Relaxed structures: TiSSe

Biaxial strain was applied to a sheet of TiSSe in its plane. Positive strain is tensile. Only the atoms relaxed in the strained cells.

A sheet of TiSSe, relaxed in PBE (Quantum ESPRESSO):
3
Lattice="3.4771 0 0 -1.7385 3.0112 0 0 0 15.9872" pbc="T T F"
Se 0 2.007 6.509
Ti 0 0 8.133
S 1.739 1.004 9.469

A sheet of TiSSe, -2.4% biaxial strain in its plane, relaxed in PBE (Quantum ESPRESSO):
3
Lattice="3.3933 0 0 -1.6966 2.9387 0 0 0 15.9872" pbc="T T F"
Se 0 1.959 6.471
Ti 0 0 8.131
S 1.697 0.98 9.509

A sheet of TiSSe, -1.2% biaxial strain in its plane, relaxed in PBE (Quantum ESPRESSO):
3
Lattice="3.435 0 0 -1.7175 2.9748 0 0 0 15.9872" pbc="T T F"
Se 0 1.983 6.49
Ti 0 0 8.132
S 1.718 0.992 9.489

A sheet of TiSSe, +1.2% biaxial strain in its plane, relaxed in PBE (Quantum ESPRESSO):
3
Lattice="3.5184 0 0 -1.7592 3.0471 0 0 0 15.9872" pbc="T T F"
Se 0 2.031 6.525
Ti 0 0 8.135
S 1.759 1.016 9.451

A sheet of TiSSe, +2.4% biaxial strain in its plane, relaxed in PBE (Quantum ESPRESSO):
3
Lattice="3.5602 0 0 -1.7801 3.0832 0 0 0 15.9872" pbc="T T F"
Se 0 2.055 6.542
Ti 0 0 8.137
S 1.78 1.028 9.432
